Relaxed structures: CdGeN2

In CdGeN2, one Cd atom in 7 was replaced by Al or In. All runs used one cell of 28 atoms, in which the atoms and the lattice relaxed.

CdGeN2 (R3m), relaxed in PBE (VASP):
{"group": "R3m", "cell": {"a": 3.349, "c": 17.414}, "sites": [["Cd", "3a", 0, 0, 0.9992], ["Ge", "3a", 0, 0, 0.493], ["N", "3a", 0, 0, 0.3913], ["N", "3a", 0, 0, 0.8666]]}

Al substituting for Cd in CdGeN2 (R3m), 1 in 7, relaxed in PBE (VASP):
{"group": "R3", "cell": {"a": 8.875, "c": 16.943}, "sites": [["Al", "3a", 0, 0, 0.009], ["Cd", "9b", 0.0498, 0.8084, 0.666], ["Cd", "9b", 0.1388, 0.4245, 0.9998], ["Ge", "3a", 0, 0, 0.4914], ["Ge", "9b", 0.0471, 0.8137, 0.1571], ["Ge", "9b", 0.1451, 0.4285, 0.4973], ["N", "3a", 0, 0, 0.3869], ["N", "3a", 0, 0, 0.8846], ["N", "9b", 0.0388, 0.8029, 0.5304], ["N", "9b", 0.0426, 0.8317, 0.0503], ["N", "9b", 0.1436, 0.4306, 0.8651], ["N", "9b", 0.1492, 0.4324, 0.3931]]}

In substituting for Cd in CdGeN2 (R3m), 1 in 7, relaxed in PBE (VASP):
{"group": "R3", "cell": {"a": 8.946, "c": 17.214}, "sites": [["Cd", "9b", 0.0445, 0.2362, 0.6673], ["Cd", "9b", 0.1429, 0.7113, 0.0007], ["Ge", "3a", 0, 0, 0.5075], ["Ge", "9b", 0.0483, 0.24, 0.1725], ["Ge", "9b", 0.1431, 0.714, 0.5068], ["In", "3a", 0, 0, 0.9958], ["N", "3a", 0, 0, 0.1278], ["N", "3a", 0, 0, 0.6103], ["N", "9b", 0.0457, 0.2362, 0.2752], ["N", "9b", 0.0463, 0.2366, 0.8008], ["N", "9b", 0.1404, 0.7112, 0.1347], ["N", "9b", 0.1463, 0.7136, 0.6115]]}
